Tetragonal Mg4ZrTiFe2Rh8 from first principles

Mg4ZrTiFe2Rh8 was derived from Mg2ZrFeRh4 (P4/mmm) by replacing 50% of the Zr by Hf in an ordered pattern, then replacing Hf by Ti.

Method
PBEsol: plane-wave DFT (GPAW), gave the structure
PET-OMat-S: machine-learned potential, relaxed for itself
r2SCAN: meta-GGA DFT (VASP), at the PBEsol geometry

Computing times, on virtual CPUs of a shared Intel Xeon server
Method | k-points | One run
PBEsol (GPAW) | 6×6×6 | 6.9 min on 8 CPUs
r2SCAN (VASP) | 6×6×6 | not given
PET-OMat-S | n/a | under 1 s on 1 CPU
PBEsol+DMFT (w2dynamics) | 6×6×6 | not given
One run is the wall time to compute the 16-atom cell from scratch, at fixed geometry with those k-points, plus any analysis of its bands, orbitals and charges, which differs between methods. DMFT's k-points and times are for primitive cells, which can have fewer atoms, and one run covers its bands and all the iterations of its loop.

The density of states is a broadened average over interpolated bands, and can be 20% or more from the value at the Fermi level itself. Bulk Mg4ZrTiFe2Rh8 was computed with parallel spins. At its relaxed geometry under PBEsol, one antiparallel start ends about 115 meV per magnetic atom higher, and no other order was tried. A review of the runs doubts the density of states, as the average over energy may be far from the value at the Fermi level itself, and can even change the other way.

Structure
Tetragonal, I4/mmm (No. 139), with a = 6.125 Å, c = 12.295 Å
Mg 4e (0, 0, 0.2525), 4c (0, 1/2, 0)
Fe 4d (0, 1/2, 1/4)
Ti 2a (0, 0, 0)
Zr 2b (0, 0, 1/2)
Rh 16m (0.245, 0.245, 0.1285)

Properties
Formation energy (eV/atom): PBEsol gives −0.505, PET-OMat-S gives −0.515
Spin moment per atom (μB): PBEsol gives 0.53, r2SCAN gives 0.54
Volume per atom (Å³): PBEsol gives 14.41, PET-OMat-S gives 14.87
Bulk modulus (GPa): PET-OMat-S gives 153
Density of states within 0.4 eV of E_F (states/eV per atom): PBEsol gives 0.38, r2SCAN gives 0.26

It has no band gap in PBEsol. Dynamical mean-field theory (PBEsol+DMFT in w2dynamics; U = 6.6 eV and J = 0.82 eV on Fe d; U = 4.5 eV and J = 0.67 eV on Rh d; U = 3.7 eV and J = 0.57 eV on Ti d) describes the paramagnet at 600 K. Such results depend on U and J. The paramagnet is a bad metal, in which d electrons of Fe scatter too strongly to form quasiparticles, so it has no mass enhancement. It has unscreened d moments of up to 3.0 μB.

Stability
At 0 K, PET-OMat-S finds no imaginary vibration in a supercell of 64 atoms.